Relaxed structures: In3Ga2P3As2

Films of In3Ga2P3As2 with (11-20) faces were cut to different thicknesses. Each has the bulk's composition, and bare surfaces. Indices refer to the conventional cell of the ordered crystal (R3m). The in-plane lattice was held at the bulk's, and all atoms relaxed.

The (11-20) surface of In3Ga2P3As2 (R3m), 4.1 Å film, relaxed in PBEsol:
20
Lattice="16.934 0 0 -0.989 7.0188 0 0 0 15.0463" pbc="T T F"
As 11.234 0.314 6.083
P 4.151 1.498 6.225
P 7.183 4.363 6.212
As 14.054 3.092 6.323
P 0.014 5.735 6.498
Ga 13.315 0.93 7.175
In 6.364 2.201 7.212
In 9.399 5.113 7.168
Ga 16.199 3.673 7.287
In 2.294 6.422 7.306
In 2.789 2.912 7.741
Ga 16.693 0.163 7.759
In 5.869 5.71 7.835
In 9.893 1.603 7.878
Ga 12.82 4.439 7.872
P 0.508 2.225 8.549
As 13.559 6.602 8.724
P 7.678 0.853 8.834
P 3.657 5.008 8.821
As 10.74 3.823 8.963

The (11-20) surface of In3Ga2P3As2 (R3m), 6.1 Å film, relaxed in PBEsol:
30
Lattice="16.934 0 0 -0.989 7.0188 0 0 0 17.0926" pbc="T T F"
As 11.108 0.484 6.118
P 3.913 1.751 6.236
P 6.971 4.583 6.226
As 13.99 3.181 6.324
P -0.174 5.882 6.453
In 9.382 5.086 6.743
In 6.319 2.227 6.81
In 2.256 6.431 6.847
Ga 13.362 0.894 6.908
Ga 16.265 3.66 7.013
P 7.65 0.905 8.546
In 10.215 1.209 8.546
P 0.506 2.258 8.546
In 3.069 2.6 8.546
As 10.766 3.774 8.546
Ga 13.228 4.047 8.546
P 3.609 5.098 8.546
In 6.166 5.409 8.546
As 13.586 6.531 8.546
Ga -0.883 6.849 8.546
Ga 16.265 3.66 10.08
Ga 13.362 0.894 10.185
In 2.256 6.431 10.246
In 6.319 2.227 10.282
In 9.382 5.086 10.349
P -0.174 5.882 10.64
As 13.99 3.181 10.769
P 3.913 1.751 10.856
P 6.971 4.583 10.867
As 11.108 0.484 10.975

The (11-20) surface of In3Ga2P3As2 (R3m), 8.2 Å film, relaxed in PBEsol:
40
Lattice="16.934 0 0 -0.989 7.0188 0 0 0 19.1389" pbc="T T F"
As 11.162 0.465 6.012
P 3.899 1.73 6.186
P 6.956 4.583 6.173
As 13.988 3.191 6.354
P -0.167 5.875 6.541
In 9.334 5.148 6.808
In 6.256 2.276 6.899
Ga 13.336 0.93 7.004
In 2.235 6.477 7.012
Ga 16.211 3.688 7.184
In 10.123 1.31 8.299
In 3.001 2.669 8.385
In 6.11 5.486 8.403
Ga 13.105 4.143 8.453
Ga -0.939 6.916 8.523
P 7.604 0.957 8.564
P 0.47 2.299 8.636
As 10.675 3.838 8.597
P 3.585 5.129 8.634
As 13.546 6.588 8.625
As 11.17 0.329 10.542
P 4.079 1.62 10.505
As 14.041 3.078 10.514
P -0.025 5.808 10.503
Ga -0.444 3.407 10.616
P 7.109 4.466 10.575
Ga 13.6 0.634 10.686
In 6.605 1.977 10.736
In 9.629 4.82 10.84
In 2.506 6.178 10.754
Ga 16.705 0.179 11.955
In 2.729 2.967 12.127
Ga 12.841 4.439 12.135
In 5.761 5.785 12.24
In 9.828 1.638 12.331
P 0.327 2.365 12.598
As 13.493 6.7 12.785
P 7.451 1.074 12.966
P 3.404 5.24 12.953
As 10.667 3.974 13.127
